Relaxed structures: HfSSe

Biaxial strain was applied to HfSSe in the (0001) plane. Positive strain is tensile. The atoms and the rest of the lattice relaxed, so that the only stress is the imposed one.

HfSSe (P3m1), relaxed in r2SCAN+D3(BJ) (VASP):
{"group": "P3m1", "cell": {"a": 3.683, "c": 24.128}, "sites": [["Hf", "1b", "1/3", "2/3", 0.0001], ["Hf", "1b", "1/3", "2/3", 0.2513], ["Hf", "1b", "1/3", "2/3", 0.4914], ["Hf", "1b", "1/3", "2/3", 0.7512], ["S", "1a", 0, 0, 0.1931], ["S", "1a", 0, 0, 0.4342], ["S", "1a", 0, 0, 0.9428], ["S", "1c", "2/3", "1/3", 0.3095], ["Se", "1a", 0, 0, 0.6857], ["Se", "1c", "2/3", "1/3", 0.0664], ["Se", "1c", "2/3", "1/3", 0.5577], ["Se", "1c", "2/3", "1/3", 0.8166]]}

HfSSe (P3m1), -1.5% biaxial strain in the (0001) plane, relaxed in r2SCAN+D3(BJ) (VASP):
{"group": "P3m1", "cell": {"a": 3.628, "c": 24.285}, "sites": [["Hf", "1b", "1/3", "2/3", 0.0001], ["Hf", "1b", "1/3", "2/3", 0.2513], ["Hf", "1b", "1/3", "2/3", 0.4915], ["Hf", "1b", "1/3", "2/3", 0.7512], ["S", "1a", 0, 0, 0.1924], ["S", "1a", 0, 0, 0.4336], ["S", "1a", 0, 0, 0.9421], ["S", "1c", "2/3", "1/3", 0.3102], ["Se", "1a", 0, 0, 0.6852], ["Se", "1c", "2/3", "1/3", 0.0669], ["Se", "1c", "2/3", "1/3", 0.5583], ["Se", "1c", "2/3", "1/3", 0.8172]]}

HfSSe (P3m1), -1.5% biaxial strain in the (0001) plane, relaxed in PBE+D3(BJ) (VASP):
{"group": "P3m1", "cell": {"a": 3.604, "c": 23.808}, "sites": [["Hf", "1b", "1/3", "2/3", 0.2513], ["Hf", "1b", "1/3", "2/3", 0.4916], ["Hf", "1b", "1/3", "2/3", 0.751], ["Hf", "1b", "1/3", "2/3", 0.9999], ["S", "1a", 0, 0, 0.1902], ["S", "1a", 0, 0, 0.4317], ["S", "1a", 0, 0, 0.9399], ["S", "1c", "2/3", "1/3", 0.3122], ["Se", "1a", 0, 0, 0.6825], ["Se", "1c", "2/3", "1/3", 0.0692], ["Se", "1c", "2/3", "1/3", 0.561], ["Se", "1c", "2/3", "1/3", 0.8195]]}

HfSSe (P3m1), +1.5% biaxial strain in the (0001) plane, relaxed in r2SCAN+D3(BJ) (VASP):
{"group": "P3m1", "cell": {"a": 3.738, "c": 23.966}, "sites": [["Hf", "1b", "1/3", "2/3", 0.0001], ["Hf", "1b", "1/3", "2/3", 0.2513], ["Hf", "1b", "1/3", "2/3", 0.4912], ["Hf", "1b", "1/3", "2/3", 0.7511], ["S", "1a", 0, 0, 0.1938], ["S", "1a", 0, 0, 0.4347], ["S", "1a", 0, 0, 0.9436], ["S", "1c", "2/3", "1/3", 0.3088], ["Se", "1a", 0, 0, 0.6863], ["Se", "1c", "2/3", "1/3", 0.0659], ["Se", "1c", "2/3", "1/3", 0.5571], ["Se", "1c", "2/3", "1/3", 0.8161]]}

HfSSe (P3m1), +1.5% biaxial strain in the (0001) plane, relaxed in PBE+D3(BJ) (VASP):
{"group": "P3m1", "cell": {"a": 3.713, "c": 23.526}, "sites": [["Hf", "1b", "1/3", "2/3", 0.2513], ["Hf", "1b", "1/3", "2/3", 0.4913], ["Hf", "1b", "1/3", "2/3", 0.751], ["Hf", "1b", "1/3", "2/3", 0.9998], ["S", "1a", 0, 0, 0.1917], ["S", "1a", 0, 0, 0.433], ["S", "1a", 0, 0, 0.9415], ["S", "1c", "2/3", "1/3", 0.3108], ["Se", "1a", 0, 0, 0.6836], ["Se", "1c", "2/3", "1/3", 0.0682], ["Se", "1c", "2/3", "1/3", 0.5597], ["Se", "1c", "2/3", "1/3", 0.8183]]}

HfSSe (P3m1), +3% biaxial strain in the (0001) plane, relaxed in r2SCAN+D3(BJ) (VASP):
{"group": "P3m1", "cell": {"a": 3.793, "c": 23.788}, "sites": [["Hf", "1b", "1/3", "2/3", 0.0001], ["Hf", "1b", "1/3", "2/3", 0.2512], ["Hf", "1b", "1/3", "2/3", 0.491], ["Hf", "1b", "1/3", "2/3", 0.7511], ["S", "1a", 0, 0, 0.1944], ["S", "1a", 0, 0, 0.4353], ["S", "1a", 0, 0, 0.9443], ["S", "1c", "2/3", "1/3", 0.3081], ["Se", "1a", 0, 0, 0.6868], ["Se", "1c", "2/3", "1/3", 0.0655], ["Se", "1c", "2/3", "1/3", 0.5564], ["Se", "1c", "2/3", "1/3", 0.8156]]}

HfSSe (P3m1), +3% biaxial strain in the (0001) plane, relaxed in PBE+D3(BJ) (VASP):
{"group": "P3m1", "cell": {"a": 3.768, "c": 23.365}, "sites": [["Hf", "1b", "1/3", "2/3", 0.2512], ["Hf", "1b", "1/3", "2/3", 0.4911], ["Hf", "1b", "1/3", "2/3", 0.751], ["Hf", "1b", "1/3", "2/3", 0.9998], ["S", "1a", 0, 0, 0.1925], ["S", "1a", 0, 0, 0.4335], ["S", "1a", 0, 0, 0.9423], ["S", "1c", "2/3", "1/3", 0.31], ["Se", "1a", 0, 0, 0.6842], ["Se", "1c", "2/3", "1/3", 0.0677], ["Se", "1c", "2/3", "1/3", 0.559], ["Se", "1c", "2/3", "1/3", 0.8177]]}

HfSSe (P3m1), +3% biaxial strain in the (0001) plane, other dimensions held, relaxed in r2SCAN+D3(BJ) (VASP):
{"group": "P3m1", "cell": {"a": 3.793, "c": 24.129}, "sites": [["Hf", "1b", "1/3", "2/3", 0.2513], ["Hf", "1b", "1/3", "2/3", 0.4913], ["Hf", "1b", "1/3", "2/3", 0.7511], ["Hf", "1b", "1/3", "2/3", 0], ["S", "1a", 0, 0, 0.1952], ["S", "1a", 0, 0, 0.4362], ["S", "1a", 0, 0, 0.9449], ["S", "1c", "2/3", "1/3", 0.3075], ["Se", "1a", 0, 0, 0.6875], ["Se", "1c", "2/3", "1/3", 0.0645], ["Se", "1c", "2/3", "1/3", 0.5559], ["Se", "1c", "2/3", "1/3", 0.8147]]}

HfSSe (P3m1), +3% biaxial strain in the (0001) plane, other dimensions held, relaxed in PBE+D3(BJ) (VASP):
{"group": "P3m1", "cell": {"a": 3.768, "c": 23.672}, "sites": [["Hf", "1b", "1/3", "2/3", 0.2512], ["Hf", "1b", "1/3", "2/3", 0.4913], ["Hf", "1b", "1/3", "2/3", 0.7509], ["Hf", "1b", "1/3", "2/3", 0.9998], ["S", "1a", 0, 0, 0.1931], ["S", "1a", 0, 0, 0.4344], ["S", "1a", 0, 0, 0.9428], ["S", "1c", "2/3", "1/3", 0.3093], ["Se", "1a", 0, 0, 0.6849], ["Se", "1c", "2/3", "1/3", 0.0669], ["Se", "1c", "2/3", "1/3", 0.5584], ["Se", "1c", "2/3", "1/3", 0.8169]]}
